Relaxed structures: Sn2SiGe3

Films of Sn2SiGe3 with (100) faces were cut to different thicknesses. Hydrogen caps every broken bond. Indices refer to the conventional cell of the ordered crystal (Imm2). On the tetragonal axes of the simpler crystal in which Si and Ge aren't told apart, (100) is of the type {100}. The in-plane lattice was held at the bulk's, and all atoms relaxed.

The (100) surface of Sn2SiGe3 (Imm2), 4.2 Å film, hydrogen-capped, relaxed in PBEsol (GPAW):
24
Lattice="4.193 0 0 0 17.8593 0 0 0 17.8732" pbc="T T F"
H 0 5.294 6.55
H 0 11.38 6.543
H 2.097 2.162 6.554
H 2.097 13.904 6.559
H 2.097 7.996 6.706
H 0 17.261 6.757
Ge 2.097 3.065 7.833
Ge 0 4.396 7.832
Ge 2.097 8.884 7.991
Sn 0 10.408 7.969
Sn 2.097 14.906 7.964
Si 0 16.382 7.983
Sn 2.097 1.478 9.904
Sn 0 5.977 9.909
Si 2.097 7.452 9.891
Ge 0 17.813 9.882
Ge 0 11.995 10.04
Ge 2.097 13.326 10.041
H 2.097 8.331 11.116
H 0 16.925 11.167
H 2.097 2.45 11.33
H 0 4.974 11.314
H 0 11.092 11.319
H 2.097 14.223 11.323

The (100) surface of Sn2SiGe3 (Imm2), 6.3 Å film, hydrogen-capped, relaxed in PBEsol (GPAW):
30
Lattice="4.193 0 0 0 17.8593 0 0 0 19.9589" pbc="T T F"
H 0 11.256 6.439
H 2.097 14.031 6.448
H 2.097 2.148 6.589
H 0 5.291 6.59
H 2.097 7.89 6.779
H 0 17.382 6.824
Ge 2.097 3.052 7.869
Ge 0 4.388 7.871
Sn 0 10.364 7.92
Sn 2.097 14.962 7.903
Ge 2.097 8.834 8.028
Si 0 16.443 8.007
Sn 2.097 1.495 9.979
Sn 0 5.95 9.979
Si 2.097 7.458 9.979
Ge 0 11.988 9.979
Ge 2.097 13.357 9.979
Ge 0 17.791 9.979
Ge 2.097 8.834 11.931
Sn 0 10.364 12.039
Si 0 16.443 11.952
Ge 2.097 3.052 12.09
Ge 0 4.388 12.088
Sn 2.097 14.962 12.056
H 0 17.382 13.135
H 2.097 7.89 13.18
H 2.097 2.148 13.37
H 0 5.291 13.368
H 0 11.256 13.52
H 2.097 14.031 13.511

The (100) surface of Sn2SiGe3 (Imm2), 8.3 Å film, hydrogen-capped, relaxed in PBEsol (GPAW):
36
Lattice="4.193 0 0 0 17.8593 0 0 0 22.0445" pbc="T T F"
H 0 11.074 6.32
H 2.097 14.225 6.337
H 2.097 2.139 6.648
H 0 5.292 6.64
H 2.097 7.736 6.844
H 0 17.531 6.904
Sn 0 10.266 7.848
Sn 2.097 15.063 7.849
Ge 2.097 3.051 7.923
Ge 0 4.387 7.92
Ge 2.097 8.744 8.044
Si 0 16.536 8.041
Ge 0 11.978 9.835
Ge 2.097 13.349 9.84
Sn 0 5.932 10.046
Sn 2.097 1.523 10.06
Si 2.097 7.447 10.053
Ge 0 17.809 10.07
Ge 2.097 8.88 11.975
Sn 0 10.453 11.984
Sn 2.097 14.862 11.999
Si 0 16.377 11.992
Ge 2.097 3.048 12.209
Ge 0 4.419 12.205
Si 2.097 7.606 14.003
Ge 0 17.674 14.001
Ge 0 11.98 14.121
Ge 2.097 13.317 14.124
Sn 2.097 1.336 14.196
Sn 0 6.133 14.195
H 2.097 8.601 15.141
H 0 16.665 15.2
H 0 11.068 15.397
H 2.097 14.221 15.405
H 2.097 2.145 15.725
H 0 5.296 15.708
